Relaxed structures: SnGeSe2

In SnGeSe2, every Se atom was replaced by S or Te. Each began in the structure of SnGeSe2, and the atoms and the lattice relaxed within its symmetry.

SnGeS2 (Pmc21), relaxed in rVV10:
{"group": "Pmc2_1", "cell": {"a": 3.892, "b": 4.442, "c": 11.12}, "sites": [["Ge", "2a", 0, 0.1092, 0.6277], ["S", "2a", 0, 0.2152, 0.8436], ["S", "2b", 0.5, 0.2494, 0.1438], ["Sn", "2b", 0.5, 0.3817, 0.3849]]}

SnGeTe2 (Pmc21), relaxed in rVV10:
{"group": "Pmc2_1", "cell": {"a": 4.393, "b": 4.752, "c": 12.245}, "sites": [["Ge", "2a", 0, 0.1374, 0.6278], ["Sn", "2b", 0.5, 0.3493, 0.3832], ["Te", "2a", 0, 0.2197, 0.8531], ["Te", "2b", 0.5, 0.2538, 0.1359]]}

SnGeS2 (Pmc21), held on the lattice of SnGeSe2, relaxed in rVV10:
{"group": "Pmc2_1", "cell": {"a": 4.087, "b": 4.56, "c": 11.556}, "sites": [["Ge", "2a", 0, 0.1044, 0.6345], ["S", "2a", 0, 0.2247, 0.8408], ["S", "2b", 0.5, 0.2397, 0.1492], ["Sn", "2b", 0.5, 0.3879, 0.3754]]}
